Relaxed structures: BiInS3

In BiInS3, a fraction x of the Bi atoms was replaced by Ga. Every composition used one cell of 10 atoms with 2 of these sites, and the atoms and the lattice relaxed.

BiInS3 (Cmc21), relaxed in PBEsol+D3(BJ) (VASP):
{"group": "Cmc2_1", "cell": {"a": 4.013, "b": 19.478, "c": 6.416}, "sites": [["Bi", "4a", 0, 0.1616, 0.989], ["In", "4a", 0, 0.3973, 0.9347], ["S", "4a", 0, 0.053, 0.2614], ["S", "4a", 0, 0.284, 0.7528], ["S", "4a", 0, 0.414, 0.3069]]}

BiInS3 (Cmc21), relaxed in optB88-vdW (CP2K):
{"group": "Cmc2_1", "cell": {"a": 4.138, "b": 20.164, "c": 6.637}, "sites": [["Bi", "4a", 0, 0.1622, 0.9885], ["In", "4a", 0, 0.3962, 0.9368], ["S", "4a", 0, 0.0562, 0.2637], ["S", "4a", 0, 0.2852, 0.7509], ["S", "4a", 0, 0.4118, 0.3048]]}

GaBiIn2S6 (Cm), relaxed in rVV10 (our DFT code):
{"group": "Cm", "cell": {"a": 19.073, "b": 3.994, "c": 6.518, "beta": 91.3}, "sites": [["Bi", "2a", 0.1708, 0, 0.9918], ["Ga", "2a", 0.3396, 0.5, 0.4868], ["In", "2a", 0.1124, 0.5, 0.4467], ["In", "2a", 0.3872, 0, 0.9379], ["S", "2a", 0.0573, 0, 0.2705], ["S", "2a", 0.0887, 0.5, 0.8159], ["S", "2a", 0.2319, 0.5, 0.2713], ["S", "2a", 0.2791, 0, 0.7019], ["S", "2a", 0.3967, 0, 0.3175], ["S", "2a", 0.4364, 0.5, 0.749]]}

GaBiIn2S6 (Cm), relaxed in PBEsol+D3(BJ) (VASP):
{"group": "Cm", "cell": {"a": 18.359, "b": 3.845, "c": 6.35, "beta": 91.98}, "sites": [["Bi", "2a", 0.1685, 0, 0.995], ["Ga", "2a", 0.3412, 0.5, 0.5233], ["In", "2a", 0.1146, 0.5, 0.5308], ["In", "2a", 0.3857, 0, 0.0793], ["S", "2a", 0.0559, 0, 0.7014], ["S", "2a", 0.0834, 0.5, 0.1582], ["S", "2a", 0.2344, 0.5, 0.7321], ["S", "2a", 0.2781, 0, 0.311], ["S", "2a", 0.3997, 0, 0.7025], ["S", "2a", 0.4385, 0.5, 0.277]]}

GaBiIn2S6 (Cm), relaxed in HSE06+D3(BJ) (our DFT code):
{"group": "Cm", "cell": {"a": 18.603, "b": 3.878, "c": 6.36, "beta": 91.05}, "sites": [["Bi", "2a", 0.1708, 0, 0.9941], ["Ga", "2a", 0.3392, 0.5, 0.4895], ["In", "2a", 0.113, 0.5, 0.4472], ["In", "2a", 0.3873, 0, 0.9373], ["S", "2a", 0.0576, 0, 0.2696], ["S", "2a", 0.0893, 0.5, 0.8169], ["S", "2a", 0.2323, 0.5, 0.2723], ["S", "2a", 0.2792, 0, 0.6991], ["S", "2a", 0.395, 0, 0.3163], ["S", "2a", 0.4362, 0.5, 0.747]]}

GaBiIn2S6 (Cm), relaxed in optB88-vdW (CP2K):
{"group": "Cm", "cell": {"a": 19.092, "b": 3.983, "c": 6.518, "beta": 90.71}, "sites": [["Bi", "2a", 0.1704, 0, 0.9946], ["Ga", "2a", 0.3398, 0.5, 0.4869], ["In", "2a", 0.113, 0.5, 0.4515], ["In", "2a", 0.3869, 0, 0.9347], ["S", "2a", 0.0578, 0, 0.2746], ["S", "2a", 0.0875, 0.5, 0.8204], ["S", "2a", 0.2317, 0.5, 0.271], ["S", "2a", 0.2798, 0, 0.6974], ["S", "2a", 0.3967, 0, 0.3141], ["S", "2a", 0.4365, 0.5, 0.7441]]}

GaInS3 (Cmc21), relaxed in rVV10 (our DFT code):
{"group": "Cmc2_1", "cell": {"a": 3.836, "b": 19.268, "c": 6.255}, "sites": [["Ga", "4a", 0, 0.1124, 0.934], ["In", "4a", 0, 0.3343, 0.9861], ["S", "4a", 0, 0.1, 0.2948], ["S", "4a", 0, 0.2196, 0.7479], ["S", "4a", 0, 0.438, 0.282]]}

GaInS3 (Cmc21), relaxed in PBEsol+D3(BJ) (VASP):
{"group": "Cmc2_1", "cell": {"a": 3.732, "b": 18.569, "c": 6.082}, "sites": [["Ga", "4a", 0, 0.1116, 0.9332], ["In", "4a", 0, 0.3357, 0.9875], ["S", "4a", 0, 0.0974, 0.2962], ["S", "4a", 0, 0.2205, 0.7465], ["S", "4a", 0, 0.4408, 0.2812]]}

GaInS3 (Cmc21), relaxed in HSE06+D3(BJ) (our DFT code):
{"group": "Cmc2_1", "cell": {"a": 3.744, "b": 18.78, "c": 6.106}, "sites": [["Ga", "4a", 0, 0.1125, 0.933], ["In", "4a", 0, 0.3343, 0.9881], ["S", "4a", 0, 0.1011, 0.2952], ["S", "4a", 0, 0.2203, 0.7473], ["S", "4a", 0, 0.4381, 0.2811]]}

GaInS3 (Cmc21), relaxed in optB88-vdW (CP2K):
{"group": "Cmc2_1", "cell": {"a": 3.827, "b": 19.232, "c": 6.237}, "sites": [["Ga", "4a", 0, 0.1111, 0.9328], ["In", "4a", 0, 0.3342, 0.9874], ["S", "4a", 0, 0.0998, 0.296], ["S", "4a", 0, 0.219, 0.7484], ["S", "4a", 0, 0.4392, 0.28]]}
